Relaxed structures: Ga5N4As

In Ga5N4As, one N atom in 16 (site 2 of 4) was replaced by C or P. All runs used one cell of 40 atoms, in which the atoms and the lattice relaxed.

Ga5N4As (R3m), relaxed in r2SCAN+SOC:
{"group": "R3m", "cell": {"a": 3.32, "c": 41.671}, "sites": [["As", "3a", 0, 0, 0.3518], ["Ga", "3a", 0, 0, 0.1997], ["Ga", "3a", 0, 0, 0.4106], ["Ga", "3a", 0, 0, 0.5942], ["Ga", "3a", 0, 0, 0.8052], ["Ga", "3a", 0, 0, 0.9884], ["N", "3a", 0, 0, 0.1527], ["N", "3a", 0, 0, 0.5475], ["N", "3a", 0, 0, 0.758], ["N", "3a", 0, 0, 0.942]]}

Ga5N4As (R3m), relaxed in HSE03:
{"group": "R3m", "cell": {"a": 3.32, "c": 41.783}, "sites": [["As", "3a", 0, 0, 0.3519], ["Ga", "3a", 0, 0, 0.1996], ["Ga", "3a", 0, 0, 0.4107], ["Ga", "3a", 0, 0, 0.5941], ["Ga", "3a", 0, 0, 0.8052], ["Ga", "3a", 0, 0, 0.9882], ["N", "3a", 0, 0, 0.1528], ["N", "3a", 0, 0, 0.5474], ["N", "3a", 0, 0, 0.7581], ["N", "3a", 0, 0, 0.9419]]}

Ga5N4As (R3m), relaxed in HSE06:
{"group": "R3m", "cell": {"a": 3.318, "c": 41.748}, "sites": [["As", "3a", 0, 0, 0.3519], ["Ga", "3a", 0, 0, 0.1996], ["Ga", "3a", 0, 0, 0.4107], ["Ga", "3a", 0, 0, 0.5941], ["Ga", "3a", 0, 0, 0.8052], ["Ga", "3a", 0, 0, 0.9882], ["N", "3a", 0, 0, 0.1528], ["N", "3a", 0, 0, 0.5474], ["N", "3a", 0, 0, 0.7581], ["N", "3a", 0, 0, 0.9419]]}

C substituting for N (site 2 of 4) in Ga5N4As (R3m), 1 in 16, relaxed in r2SCAN:
{"group": "R3m", "cell": {"a": 6.617, "c": 42.004}, "sites": [["As", "3a", 0, 0, 0.1487], ["As", "9b", 0.1673, 0.3346, 0.481], ["C", "3a", 0, 0, 0.3476], ["Ga", "3a", 0, 0, 0.0889], ["Ga", "3a", 0, 0, 0.3013], ["Ga", "3a", 0, 0, 0.5118], ["Ga", "3a", 0, 0, 0.694], ["Ga", "3a", 0, 0, 0.9068], ["Ga", "9b", 0.0009, 0.5005, 0.088], ["Ga", "9b", 0.0012, 0.5006, 0.3009], ["Ga", "9b", 0.0016, 0.5008, 0.5126], ["Ga", "9b", 0.1673, 0.3345, 0.2397], ["Ga", "9b", 0.1689, 0.3379, 0.0274], ["N", "3a", 0, 0, 0.5573], ["N", "3a", 0, 0, 0.7417], ["N", "3a", 0, 0, 0.9528], ["N", "9b", 0.0009, 0.5004, 0.5581], ["N", "9b", 0.0032, 0.5016, 0.7426], ["N", "9b", 0.1671, 0.3341, 0.6807], ["N", "9b", 0.168, 0.336, 0.2853]]}

C substituting for N (site 2 of 4) in Ga5N4As (R3m), 1 in 16, relaxed in PBEsol:
{"group": "R3m", "cell": {"a": 6.594, "c": 42.206}, "sites": [["As", "3a", 0, 0, 0.1485], ["As", "9b", 0.1674, 0.3348, 0.4806], ["C", "3a", 0, 0, 0.3475], ["Ga", "3a", 0, 0, 0.0884], ["Ga", "3a", 0, 0, 0.3013], ["Ga", "3a", 0, 0, 0.5124], ["Ga", "3a", 0, 0, 0.6938], ["Ga", "3a", 0, 0, 0.9072], ["Ga", "9b", 0.001, 0.5005, 0.0874], ["Ga", "9b", 0.0012, 0.5006, 0.301], ["Ga", "9b", 0.0022, 0.5011, 0.5132], ["Ga", "9b", 0.1673, 0.3345, 0.24], ["Ga", "9b", 0.1688, 0.3377, 0.0273], ["N", "3a", 0, 0, 0.5576], ["N", "3a", 0, 0, 0.7414], ["N", "3a", 0, 0, 0.9529], ["N", "9b", 0.0008, 0.5004, 0.5585], ["N", "9b", 0.0033, 0.5017, 0.7423], ["N", "9b", 0.1671, 0.3343, 0.6806], ["N", "9b", 0.1679, 0.3359, 0.2855]]}

C substituting for N (site 2 of 4) in Ga5N4As (R3m), 1 in 16, relaxed in r2SCAN+SOC:
{"group": "R3m", "cell": {"a": 6.616, "c": 42.0}, "sites": [["As", "3a", 0, 0, 0.1487], ["As", "9b", 0.1673, 0.3346, 0.481], ["C", "3a", 0, 0, 0.3476], ["Ga", "3a", 0, 0, 0.0889], ["Ga", "3a", 0, 0, 0.3013], ["Ga", "3a", 0, 0, 0.5118], ["Ga", "3a", 0, 0, 0.694], ["Ga", "3a", 0, 0, 0.9068], ["Ga", "9b", 0.0009, 0.5005, 0.088], ["Ga", "9b", 0.0012, 0.5006, 0.3009], ["Ga", "9b", 0.0016, 0.5008, 0.5126], ["Ga", "9b", 0.1673, 0.3345, 0.2397], ["Ga", "9b", 0.1689, 0.3379, 0.0274], ["N", "3a", 0, 0, 0.5573], ["N", "3a", 0, 0, 0.7417], ["N", "3a", 0, 0, 0.9528], ["N", "9b", 0.0009, 0.5004, 0.5581], ["N", "9b", 0.0032, 0.5016, 0.7426], ["N", "9b", 0.1671, 0.3341, 0.6807], ["N", "9b", 0.168, 0.336, 0.2853]]}

C substituting for N (site 2 of 4) in Ga5N4As (R3m), 1 in 16, relaxed in HSE03:
{"group": "R3m", "cell": {"a": 6.617, "c": 42.105}, "sites": [["As", "3a", 0, 0, 0.1487], ["As", "9b", 0.1673, 0.3346, 0.4809], ["C", "3a", 0, 0, 0.3476], ["Ga", "3a", 0, 0, 0.0888], ["Ga", "3a", 0, 0, 0.3013], ["Ga", "3a", 0, 0, 0.512], ["Ga", "3a", 0, 0, 0.6939], ["Ga", "3a", 0, 0, 0.9069], ["Ga", "9b", 0.001, 0.5005, 0.0878], ["Ga", "9b", 0.0012, 0.5006, 0.3009], ["Ga", "9b", 0.0017, 0.5009, 0.5127], ["Ga", "9b", 0.1673, 0.3345, 0.2398], ["Ga", "9b", 0.1688, 0.3376, 0.0274], ["N", "3a", 0, 0, 0.5574], ["N", "3a", 0, 0, 0.7416], ["N", "3a", 0, 0, 0.9528], ["N", "9b", 0.0009, 0.5005, 0.5582], ["N", "9b", 0.0032, 0.5016, 0.7425], ["N", "9b", 0.167, 0.334, 0.6807], ["N", "9b", 0.1681, 0.3361, 0.2853]]}

C substituting for N (site 2 of 4) in Ga5N4As (R3m), 1 in 16, relaxed in HSE06:
{"group": "R3m", "cell": {"a": 6.613, "c": 42.025}, "sites": [["As", "3a", 0, 0, 0.1487], ["As", "9b", 0.1673, 0.3346, 0.481], ["C", "3a", 0, 0, 0.3476], ["Ga", "3a", 0, 0, 0.0889], ["Ga", "3a", 0, 0, 0.3013], ["Ga", "3a", 0, 0, 0.5119], ["Ga", "3a", 0, 0, 0.694], ["Ga", "3a", 0, 0, 0.9069], ["Ga", "9b", 0.001, 0.5005, 0.0879], ["Ga", "9b", 0.0012, 0.5006, 0.3009], ["Ga", "9b", 0.0016, 0.5008, 0.5126], ["Ga", "9b", 0.1673, 0.3346, 0.2397], ["Ga", "9b", 0.1688, 0.3377, 0.0275], ["N", "3a", 0, 0, 0.5574], ["N", "3a", 0, 0, 0.7416], ["N", "3a", 0, 0, 0.9528], ["N", "9b", 0.0009, 0.5005, 0.5582], ["N", "9b", 0.0032, 0.5016, 0.7426], ["N", "9b", 0.167, 0.334, 0.6807], ["N", "9b", 0.1681, 0.3361, 0.2853]]}

P substituting for N (site 2 of 4) in Ga5N4As (R3m), 1 in 16, relaxed in r2SCAN:
{"group": "R3m", "cell": {"a": 6.718, "c": 42.032}, "sites": [["As", "3a", 0, 0, 0.8488], ["As", "9b", 0.0023, 0.5011, 0.852], ["Ga", "3a", 0, 0, 0.0939], ["Ga", "3a", 0, 0, 0.3051], ["Ga", "3a", 0, 0, 0.4901], ["Ga", "3a", 0, 0, 0.7058], ["Ga", "3a", 0, 0, 0.9067], ["Ga", "9b", 0.0007, 0.5004, 0.9105], ["Ga", "9b", 0.0043, 0.5022, 0.0956], ["Ga", "9b", 0.1667, 0.3335, 0.0332], ["Ga", "9b", 0.1699, 0.3398, 0.8215], ["Ga", "9b", 0.1827, 0.3654, 0.6362], ["N", "3a", 0, 0, 0.0473], ["N", "3a", 0, 0, 0.2582], ["N", "3a", 0, 0, 0.4441], ["N", "9b", 0.0004, 0.5002, 0.6527], ["N", "9b", 0.0065, 0.5033, 0.0494], ["N", "9b", 0.1679, 0.3357, 0.7755], ["N", "9b", 0.1709, 0.3418, 0.5893], ["P", "3a", 0, 0, 0.6526]]}

P substituting for N (site 2 of 4) in Ga5N4As (R3m), 1 in 16, relaxed in PBEsol:
{"group": "R3m", "cell": {"a": 6.695, "c": 42.181}, "sites": [["As", "3a", 0, 0, 0.8487], ["As", "9b", 0.0027, 0.5013, 0.8525], ["Ga", "3a", 0, 0, 0.0935], ["Ga", "3a", 0, 0, 0.3054], ["Ga", "3a", 0, 0, 0.4897], ["Ga", "3a", 0, 0, 0.7058], ["Ga", "3a", 0, 0, 0.9069], ["Ga", "9b", 0.0005, 0.5003, 0.911], ["Ga", "9b", 0.0041, 0.5021, 0.0953], ["Ga", "9b", 0.1669, 0.3337, 0.0332], ["Ga", "9b", 0.1707, 0.3415, 0.8209], ["Ga", "9b", 0.1832, 0.3665, 0.6363], ["N", "3a", 0, 0, 0.0472], ["N", "3a", 0, 0, 0.2584], ["N", "3a", 0, 0, 0.444], ["N", "9b", 0.0066, 0.5033, 0.0493], ["N", "9b", 0.1667, 0.3335, 0.9862], ["N", "9b", 0.168, 0.3359, 0.7752], ["N", "9b", 0.1709, 0.3419, 0.5894], ["P", "3a", 0, 0, 0.6526]]}

P substituting for N (site 2 of 4) in Ga5N4As (R3m), 1 in 16, relaxed in r2SCAN+SOC:
{"group": "R3m", "cell": {"a": 6.718, "c": 42.033}, "sites": [["As", "3a", 0, 0, 0.8488], ["As", "9b", 0.0023, 0.5012, 0.852], ["Ga", "3a", 0, 0, 0.0939], ["Ga", "3a", 0, 0, 0.3051], ["Ga", "3a", 0, 0, 0.4901], ["Ga", "3a", 0, 0, 0.7058], ["Ga", "3a", 0, 0, 0.9067], ["Ga", "9b", 0.0007, 0.5004, 0.9105], ["Ga", "9b", 0.0043, 0.5022, 0.0956], ["Ga", "9b", 0.1667, 0.3335, 0.0332], ["Ga", "9b", 0.1699, 0.3397, 0.8215], ["Ga", "9b", 0.1827, 0.3654, 0.6362], ["N", "3a", 0, 0, 0.0473], ["N", "3a", 0, 0, 0.2582], ["N", "3a", 0, 0, 0.4441], ["N", "9b", 0.0004, 0.5002, 0.6527], ["N", "9b", 0.0065, 0.5033, 0.0494], ["N", "9b", 0.1679, 0.3357, 0.7755], ["N", "9b", 0.1709, 0.3418, 0.5893], ["P", "3a", 0, 0, 0.6526]]}

P substituting for N (site 2 of 4) in Ga5N4As (R3m), 1 in 16, relaxed in HSE03:
{"group": "R3m", "cell": {"a": 6.718, "c": 42.15}, "sites": [["As", "3a", 0, 0, 0.1512], ["As", "9b", 0.1679, 0.3358, 0.4812], ["Ga", "3a", 0, 0, 0.0931], ["Ga", "3a", 0, 0, 0.2942], ["Ga", "3a", 0, 0, 0.5101], ["Ga", "3a", 0, 0, 0.6948], ["Ga", "3a", 0, 0, 0.9062], ["Ga", "9b", 0.0002, 0.5001, 0.3001], ["Ga", "9b", 0.0066, 0.5033, 0.5121], ["Ga", "9b", 0.0327, 0.5164, 0.6971], ["Ga", "9b", 0.167, 0.334, 0.4227], ["Ga", "9b", 0.1688, 0.3377, 0.2379], ["N", "3a", 0, 0, 0.556], ["N", "3a", 0, 0, 0.7417], ["N", "3a", 0, 0, 0.9527], ["N", "9b", 0.0024, 0.5012, 0.558], ["N", "9b", 0.0083, 0.5042, 0.744], ["N", "9b", 0.1668, 0.3337, 0.6805], ["N", "9b", 0.1699, 0.3398, 0.284], ["P", "3a", 0, 0, 0.3474]]}

P substituting for N (site 2 of 4) in Ga5N4As (R3m), 1 in 16, relaxed in HSE06:
{"group": "R3m", "cell": {"a": 6.712, "c": 42.115}, "sites": [["As", "3a", 0, 0, 0.8488], ["As", "9b", 0.0024, 0.5012, 0.8521], ["Ga", "3a", 0, 0, 0.0938], ["Ga", "3a", 0, 0, 0.3052], ["Ga", "3a", 0, 0, 0.4899], ["Ga", "3a", 0, 0, 0.7058], ["Ga", "3a", 0, 0, 0.9069], ["Ga", "9b", 0.0006, 0.5003, 0.9107], ["Ga", "9b", 0.0043, 0.5022, 0.0955], ["Ga", "9b", 0.1668, 0.3335, 0.0332], ["Ga", "9b", 0.17, 0.3399, 0.8212], ["Ga", "9b", 0.183, 0.3661, 0.6362], ["N", "3a", 0, 0, 0.0473], ["N", "3a", 0, 0, 0.2583], ["N", "3a", 0, 0, 0.444], ["N", "9b", 0.0003, 0.5002, 0.6528], ["N", "9b", 0.0064, 0.5032, 0.0494], ["N", "9b", 0.1678, 0.3357, 0.7753], ["N", "9b", 0.1708, 0.3417, 0.5894], ["P", "3a", 0, 0, 0.6526]]}
